Relaxed structures: AgCuS

A uniaxial stress strained AgCuS along [010]. Positive strain is tensile. Indices refer to the conventional cell of the ordered crystal (Pnma). The atoms and the rest of the lattice relaxed, so that the only stress is the imposed one.

AgCuS (Pnma), +0.5% uniaxial strain along [010], relaxed in PBE (VASP):
{"group": "Pnma", "cell": {"a": 8.328, "b": 4.045, "c": 6.625}, "sites": [["Ag", "4c", 0.0143, 0.75, 0.6794], ["Cu", "4c", 0.2372, 0.75, 0.2914], ["S", "4c", 0.232, 0.75, 0.9384]]}

AgCuS (Pnma), +1% uniaxial strain along [010], relaxed in PBE (VASP):
{"group": "Pnma", "cell": {"a": 8.323, "b": 4.065, "c": 6.607}, "sites": [["Ag", "4c", 0.0146, 0.75, 0.6788], ["Cu", "4c", 0.2371, 0.75, 0.293], ["S", "4c", 0.232, 0.75, 0.9386]]}

AgCuS (Pnma), +1.5% uniaxial strain along [010], relaxed in PBE (VASP):
{"group": "Pnma", "cell": {"a": 8.316, "b": 4.085, "c": 6.591}, "sites": [["Ag", "4c", 0.015, 0.75, 0.6787], ["Cu", "4c", 0.2368, 0.75, 0.295], ["S", "4c", 0.2324, 0.75, 0.9392]]}

AgCuS (Pnma), +1.5% uniaxial strain along [010], other dimensions held, relaxed in PBE (VASP):
{"group": "Pnma", "cell": {"a": 8.335, "b": 4.085, "c": 6.644}, "sites": [["Ag", "4c", 0.0148, 0.75, 0.6812], ["Cu", "4c", 0.2373, 0.75, 0.2913], ["S", "4c", 0.2338, 0.75, 0.9367]]}
